Trigonal Co3Mn2S2 from first principles

Co3Mn2S2 was built from Co3Sn2S2 (R-3m) by replacing Sn by Mn.

The geometry is from PBEsol (GPAW, 650 eV cutoff) under symmetry constraints. Values from the machine-learned potential SevenNet-0 follow a separate relaxation.

Computing times, on virtual CPUs of a shared server
Method | k-points | One run
PBEsol (GPAW) | 9×9×9 | 2.7 min on 8 CPUs
SevenNet-0 | n/a | under 1 s on 1 CPU
One run is the wall time to compute the 7-atom cell from scratch, at fixed geometry with those k-points, plus any analysis of its bands, orbitals and charges, which differs between methods.

The density of states is a broadened average over interpolated bands, and can be 20% or more from the value at the Fermi level itself. The formation energy's elemental references include antiferromagnetic fcc Mn and the S8 molecule. Bulk Co3Mn2S2 was computed with parallel spins. At its relaxed geometry under PBEsol, one antiparallel start ends about 50 meV per magnetic atom higher, and no other order was tried.

The crystal is trigonal (R-3m). Its primitive cell in fractional coordinates:
a, b, c = 4.924, 4.924, 4.924 Å; α, β, γ = 61.46°, 61.46°, 61.46°
S 0.7028 0.7028 0.7028
S 0.2972 0.2972 0.2972
Co 0.5 0 0
Co 0 0.5 0
Co 0 0 0.5
Mn 0.5 0.5 0.5
Mn 0 0 0

Property | PBEsol | SevenNet-0
Formation energy (eV/atom) | −0.086 | 0.013
Spin moment per atom (μB) | 1.03 | n/a
Volume per atom (Å³) | 12.46 | 14.05
Bulk modulus (GPa) | n/a | 119
Density of states at E_F (states/eV per atom) | 0.78 | n/a

It has no band gap in PBEsol, and the states at the Fermi level are mainly Co d and Mn d.

At 0 K, SevenNet-0 finds it unstable, with imaginary vibration at the zone centre (down to 117i cm⁻¹).